Relaxed structures: Rb2CrCl4

Films of Rb2CrCl4 with (100) faces were cut to different thicknesses. Each has the bulk's composition, and bare surfaces. The in-plane lattice was held at the bulk's, and all atoms relaxed.

Rb2CrCl4 (I4/mmm), spin-polarized, relaxed in r2SCAN:
{"group": "I4/mmm", "cell": {"a": 5.036, "c": 15.922}, "sites": [["Cl", "4c", 0, 0.5, 0], ["Cl", "4e", 0, 0, 0.1532], ["Cr", "2a", 0, 0, 0], ["Rb", "4e", 0, 0, 0.3601]]}

Rb2CrCl4 (I4/mmm), spin-polarized, relaxed in PBEsol:
{"group": "I4/mmm", "cell": {"a": 4.951, "c": 15.782}, "sites": [["Cl", "4c", 0, 0.5, 0], ["Cl", "4e", 0, 0, 0.1529], ["Cr", "2a", 0, 0, 0], ["Rb", "4e", 0, 0, 0.3598]]}

The (100) surface of Rb2CrCl4 (I4/mmm), 5.0 Å film, spin-polarized, relaxed in r2SCAN:
14
Lattice="15.9219 0 0 0 5.0365 0 0 0 15.4754" pbc="T T F"
Cl 0 0 5.94
Rb 2.273 2.518 6.507
Rb 13.649 2.518 6.507
Cl 7.961 0 6.625
Cl 5.585 2.518 6.855
Cl 10.337 2.518 6.855
Cr 7.961 2.518 6.977
Cr 0 0 8.498
Cl 2.376 0 8.621
Cl 13.546 0 8.621
Cl 0 2.518 8.851
Rb 5.688 0 8.968
Rb 10.234 0 8.968
Cl 7.961 2.518 9.535

The (100) surface of Rb2CrCl4 (I4/mmm), 5.0 Å film, spin-polarized, relaxed in PBEsol:
14
Lattice="15.7816 0 0 0 4.9509 0 0 0 15.4754" pbc="T T F"
Cl 0 0 5.988
Cl 7.891 0 6.64
Rb 2.254 2.475 6.555
Rb 13.528 2.475 6.555
Cl 5.546 2.475 6.845
Cl 10.235 2.475 6.845
Cr 7.891 2.475 7.001
Cr 0 0 8.475
Cl 2.344 0 8.631
Cl 13.437 0 8.631
Cl 0 2.475 8.835
Rb 5.637 0 8.92
Rb 10.144 0 8.92
Cl 7.891 2.475 9.488

The (100) surface of Rb2CrCl4 (I4/mmm), 7.4 Å film, spin-polarized, relaxed in r2SCAN:
21
Lattice="15.9219 0 0 0 5.0365 0 0 0 17.9508" pbc="T T F"
Cl 7.961 0 6.228
Cr 7.961 2.518 6.448
Cl 5.578 2.518 6.464
Cl 10.344 2.518 6.464
Cl 0 0 6.561
Rb 2.404 2.518 6.743
Rb 13.518 2.518 6.743
Cr 0 0 8.975
Cl 2.613 0 8.975
Rb 5.889 0 8.975
Rb 10.033 0 8.975
Cl 13.309 0 8.975
Cl 0 2.518 8.975
Cl 7.961 2.518 8.975
Rb 2.404 2.518 11.207
Rb 13.518 2.518 11.207
Cl 0 0 11.39
Cl 5.578 2.518 11.487
Cr 7.961 2.518 11.503
Cl 10.344 2.518 11.487
Cl 7.961 0 11.722

The (100) surface of Rb2CrCl4 (I4/mmm), 7.4 Å film, spin-polarized, relaxed in PBEsol:
21
Lattice="15.7816 0 0 0 4.9509 0 0 0 17.9508" pbc="T T F"
Cl 7.891 0 6.372
Cl 0 0 6.543
Cl 5.531 2.475 6.532
Cl 10.25 2.475 6.532
Cr 7.891 2.475 6.563
Rb 2.353 2.475 6.758
Rb 13.428 2.475 6.758
Cr 0 0 8.975
Cl 2.535 0 8.975
Rb 5.791 0 8.975
Rb 9.991 0 8.975
Cl 13.247 0 8.975
Cl 0 2.475 8.975
Cl 7.891 2.475 8.975
Rb 2.353 2.475 11.193
Rb 13.428 2.475 11.193
Cl 0 0 11.407
Cl 5.531 2.475 11.419
Cr 7.891 2.475 11.388
Cl 10.25 2.475 11.419
Cl 7.891 0 11.578

The (100) surface of Rb2CrCl4 (I4/mmm), 9.9 Å film, spin-polarized, relaxed in r2SCAN:
28
Lattice="15.9219 0 0 0 5.0365 0 0 0 20.4262" pbc="T T F"
Cl 0 0 6.274
Cl 7.961 0 6.507
Rb 2.355 2.518 6.597
Rb 13.567 2.518 6.597
Cl 5.567 2.518 6.695
Cr 7.961 2.518 6.68
Cl 10.355 2.518 6.695
Cr 0 0 8.725
Cl 2.475 0 8.774
Cl 13.447 0 8.774
Cl 0 2.518 8.796
Rb 5.767 0 8.983
Rb 10.155 0 8.983
Cl 7.961 2.518 9.299
Cl 0 0 11.128
Rb 2.194 2.518 11.443
Rb 13.728 2.518 11.443
Cl 7.961 0 11.63
Cl 5.486 2.518 11.653
Cr 7.961 2.518 11.701
Cl 10.436 2.518 11.653
Cr 0 0 13.746
Cl 2.394 0 13.731
Cl 13.528 0 13.731
Rb 5.606 0 13.83
Rb 10.315 0 13.83
Cl 0 2.518 13.92
Cl 7.961 2.518 14.152

The (100) surface of Rb2CrCl4 (I4/mmm), 9.9 Å film, spin-polarized, relaxed in PBEsol:
28
Lattice="15.7816 0 0 0 4.9509 0 0 0 20.4262" pbc="T T F"
Cl 0 0 6.318
Cl 7.891 0 6.568
Rb 2.327 2.475 6.657
Cl 5.525 2.475 6.731
Cl 10.257 2.475 6.731
Rb 13.454 2.475 6.657
Cr 7.891 2.475 6.77
Cr 0 0 8.752
Cl 2.432 0 8.81
Cl 13.349 0 8.81
Cl 0 2.475 8.838
Rb 5.71 0 8.968
Rb 10.072 0 8.968
Cl 7.891 2.475 9.274
Cl 0 0 11.152
Rb 2.181 2.475 11.458
Rb 13.601 2.475 11.458
Cl 7.891 0 11.588
Cl 5.459 2.475 11.616
Cl 10.323 2.475 11.616
Cr 7.891 2.475 11.674
Cr 0 0 13.656
Cl 2.366 0 13.695
Cl 13.415 0 13.695
Rb 5.563 0 13.769
Rb 10.218 0 13.769
Cl 0 2.475 13.859
Cl 7.891 2.475 14.108

The (100) surface of Rb2CrCl4 (I4/mmm), 12.4 Å film, spin-polarized, relaxed in r2SCAN:
35
Lattice="15.9219 0 0 0 5.0365 0 0 0 22.9017" pbc="T T F"
Cl 7.961 0 6.307
Cl 0 0 6.351
Cl 5.562 2.518 6.513
Cr 7.961 2.518 6.471
Cl 10.36 2.518 6.513
Rb 2.308 2.518 6.667
Rb 13.614 2.518 6.667
Cr 0 0 8.904
Cl 2.455 0 8.944
Rb 5.778 0 8.859
Rb 10.144 0 8.859
Cl 13.467 0 8.944
Cl 0 2.518 8.97
Cl 7.961 2.518 9.062
Cl 0 0 11.451
Cl 7.961 0 11.451
Rb 2.255 2.518 11.451
Cl 5.515 2.518 11.451
Cr 7.961 2.518 11.451
Cl 10.407 2.518 11.451
Rb 13.666 2.518 11.451
Cl 7.961 2.518 13.839
Cl 0 2.518 13.931
Cr 0 0 13.998
Cl 2.455 0 13.958
Rb 5.778 0 14.043
Rb 10.144 0 14.043
Cl 13.467 0 13.958
Rb 2.308 2.518 16.234
Rb 13.614 2.518 16.234
Cl 5.562 2.518 16.388
Cr 7.961 2.518 16.43
Cl 10.36 2.518 16.388
Cl 0 0 16.55
Cl 7.961 0 16.595

The (100) surface of Rb2CrCl4 (I4/mmm), 12.4 Å film, spin-polarized, relaxed in PBEsol:
35
Lattice="15.7816 0 0 0 4.9509 0 0 0 22.9017" pbc="T T F"
Cl 0 0 6.45
Cl 7.891 0 6.359
Cl 5.517 2.475 6.57
Cr 7.891 2.475 6.556
Cl 10.264 2.475 6.57
Rb 2.298 2.475 6.753
Rb 13.483 2.475 6.753
Cr 0 0 8.945
Rb 5.737 0 8.859
Rb 10.044 0 8.859
Cl 2.428 0 8.991
Cl 13.354 0 8.991
Cl 0 2.475 9.014
Cl 7.891 2.475 9.068
Cl 0 0 11.451
Cl 7.891 0 11.451
Rb 2.25 2.475 11.451
Cl 5.493 2.475 11.451
Cr 7.891 2.475 11.451
Cl 10.288 2.475 11.451
Rb 13.531 2.475 11.451
Cl 7.891 2.475 13.833
Cl 2.428 0 13.91
Cl 13.354 0 13.91
Cl 0 2.475 13.888
Cr 0 0 13.956
Rb 5.737 0 14.043
Rb 10.044 0 14.043
Rb 2.298 2.475 16.149
Rb 13.483 2.475 16.149
Cl 5.517 2.475 16.332
Cr 7.891 2.475 16.346
Cl 10.264 2.475 16.332
Cl 0 0 16.452
Cl 7.891 0 16.542
